Computed properties of V3GeTe5Se (Fmm2)

The starting structure is that of Nb3Sb2Te5 (I-43m), with Nb replaced by V and Sb replaced by equal parts of Ge and Se in one ordered arrangement.

The geometry is from PBE (VASP, 500 eV cutoff) under symmetry constraints. Single-point runs followed with the hybrid PBE0 (VASP). Values from the machine-learned potential PET-MAD-S 1.6 follow a separate relaxation.

Computing times, on virtual CPUs of a shared server
Method | k-points | One run
PBE (VASP) | 3×3×3 | not given
r2SCAN (GPAW) | 3×3×3 | 20 min on 8 CPUs
PBE0 (VASP) | 2×2×2 | not given
PET-MAD-S 1.6 | n/a | under 1 s on 1 CPU
One run is the wall time to compute the 20-atom cell from scratch, at fixed geometry with those k-points, plus any analysis of its bands, orbitals and charges, which differs between methods.

Spin-orbit coupling is left out of the properties listed below, though the crystal holds Te. In PBE, the valence edge lies off the points of symmetry and was only roughly located, which at times puts the hole mass 10% or more off. A review of the runs doubts the band gap and harmonic-mean hole mass from PBE (VASP), r2SCAN (GPAW) and PBE0 (VASP), as the k-points may have missed a band edge, or a crossing of bands.

Orthorhombic, Fmm2 (No. 42), with a = 13.291 Å, b = 13.363 Å, c = 9.428 Å
V 16e (0.1663, 0.1711, 0.004), 4a (0, 0, 0.328), 4a (0, 0, 0.653)
Ge 8d (0.3406, 0, 0.341)
Se 8c (0, 0.1624, 0.162)
Te 8d (0.1689, 0, 0.162), 16e (0.1260, 0.1242, 0.498), 8c (0, 0.3450, 0.337), 8b (1/4, 1/4, 0.253)

Property | Method and value
Band gap (eV) | PBE gives 0.35, PBE0 gives 1.36
Formation energy (eV/atom) | PBE gives −0.248, PET-MAD-S 1.6 gives −0.219
Volume per atom (Å³) | PBE gives 20.93, PET-MAD-S 1.6 gives 21.05
Bulk modulus (GPa) | PET-MAD-S 1.6 gives 85
Harmonic-mean electron mass (m_e) | PBE gives 0.500
Harmonic-mean hole mass (m_e) | PBE gives 3.18

In PBE the gap is indirect; the valence edge is mainly V d; the conduction edge is mainly V d and Te p.

At 0 K, PET-MAD-S 1.6 finds no imaginary vibration in a supercell of 80 atoms.